Relaxed structures: Fe2CoMn2

One point defect at a time was put into Fe2CoMn2: Co vacancy; Mn vacancy (next to 8 Fe); Mn vacancy (next to 4 Co and 4 Fe). The perfect cell has 25 atoms. Its lattice was held, and the atoms relaxed.

A neutral Co vacancy in Fe2CoMn2 (I4mm), 25-atom cell, spin-polarized, relaxed in PBEsol:
{"group": "I4", "cell": {"a": 6.202, "c": 14.183}, "sites": [["Co", "8c", 0.0915, 0.701, 0.9017], ["Fe", "2a", 0, 0, 0.1925], ["Fe", "2a", 0, 0, 0.9997], ["Fe", "8c", 0.0972, 0.7138, 0.4955], ["Fe", "8c", 0.1007, 0.6974, 0.6987], ["Mn", "2a", 0, 0, 0.6078], ["Mn", "2a", 0, 0, 0.7983], ["Mn", "8c", 0.0976, 0.7123, 0.3025], ["Mn", "8c", 0.1009, 0.6967, 0.1017]]}

A neutral Mn vacancy (next to 8 Fe) in Fe2CoMn2 (I4mm), 25-atom cell, spin-polarized, relaxed in PBEsol:
{"group": "I4", "cell": {"a": 6.202, "c": 14.183}, "sites": [["Co", "2a", 0, 0, 0.3984], ["Co", "8c", 0.1, 0.6994, 0.9021], ["Fe", "2a", 0, 0, 0.1986], ["Fe", "2a", 0, 0, 0.9995], ["Fe", "8c", 0.0978, 0.7089, 0.5021], ["Fe", "8c", 0.1012, 0.7069, 0.6959], ["Mn", "2a", 0, 0, 0.7993], ["Mn", "8c", 0.096, 0.6991, 0.1035], ["Mn", "8c", 0.0965, 0.6964, 0.2969]]}

A neutral Mn vacancy (next to 4 Co and 4 Fe) in Fe2CoMn2 (I4mm), 25-atom cell, spin-polarized, relaxed in PBEsol:
{"group": "I4", "cell": {"a": 6.202, "c": 14.183}, "sites": [["Co", "2a", 0, 0, 0.4006], ["Co", "8c", 0.1005, 0.7044, 0.9002], ["Fe", "2a", 0, 0, 0.1986], ["Fe", "2a", 0, 0, 0.9994], ["Fe", "8c", 0.0995, 0.6986, 0.4981], ["Fe", "8c", 0.0999, 0.707, 0.6989], ["Mn", "2a", 0, 0, 0.6011], ["Mn", "8c", 0.0978, 0.6972, 0.299], ["Mn", "8c", 0.0986, 0.698, 0.1041]]}
